Trigonal TlInBr3 from first principles

This crystal was modelled from TlInCl3 (R3) by replacing Cl by Br.

The geometry is from PBEsol (our DFT code, 420 eV cutoff) under symmetry constraints. Single-point runs followed with G0W0@r2SCAN (VASP). Values from the machine-learned potential PET-OMAD-S follow a separate relaxation.

Computing times, on virtual CPUs of a shared AMD EPYC server
Method | k-points | One run
PBEsol (our DFT code) | 4×4×4 | 33 s on 1 CPU
r2SCAN (our DFT code) | 4×4×4 | 35 s on 1 CPU
DD-r2SCANH (VASP) | 2×2×2 | not given
HSE06 (VASP) | 2×2×2 | not given
G0W0@r2SCAN (VASP) | 2×2×2 | not given
evGW0@PBEsol (VASP) | 2×2×2 | not given
PET-OMAD-S | n/a | under 1 s on 1 CPU
One run is the wall time to compute the 10-atom cell from scratch, at fixed geometry with those k-points, plus any analysis of its bands, orbitals and charges, which differs between methods. One run of DD-r2SCANH (VASP) leaves out the run for its permittivity.

The G0W0@r2SCAN gap is rough, as its basis and k-mesh aren't fully converged. Spin-orbit coupling is left out of the properties listed below, though the crystal holds Tl. The formation energy's elemental references include the Br2 molecule.

Property | Method and value
Band gap (eV) | PBEsol gives 1.09, G0W0@r2SCAN gives 2.39
Formation energy (eV/atom) | PBEsol gives −0.888, PET-OMAD-S gives −0.874
Volume per atom (Å³) | PBEsol gives 35.34, PET-OMAD-S gives 35.33
Mean static permittivity | PBEsol gives 15.0

In PBEsol the gap is indirect; the valence edge is mainly Br p and In s; the conduction edge is mainly In s and Br p. The self-consistent evGW0@PBEsol in the program VASP gives a band gap of 2.30 eV. TM in the program VASP has no result, as it relaxes the crystal to another structure.

At 0 K, PBEsol finds no imaginary vibration at the zone centre.

The crystal is trigonal (R3). Its primitive cell in POSCAR format:
TlInBr3
1.0
3.9234 -2.2652 -6.6265
-3.9234 -2.2652 -6.6265
0 4.5304 -6.6265
Br In Tl
6 2 2
Direct
0.9724 0.1552 0.5313
0.1552 0.5313 0.9724
0.5313 0.9724 0.1552
0.4284 0.0802 0.6239
0.0802 0.6239 0.4284
0.6239 0.4284 0.0802
0.7898 0.7898 0.7898
0.2944 0.2944 0.2944
0.9959 0.9959 0.9959
0.5028 0.5028 0.5028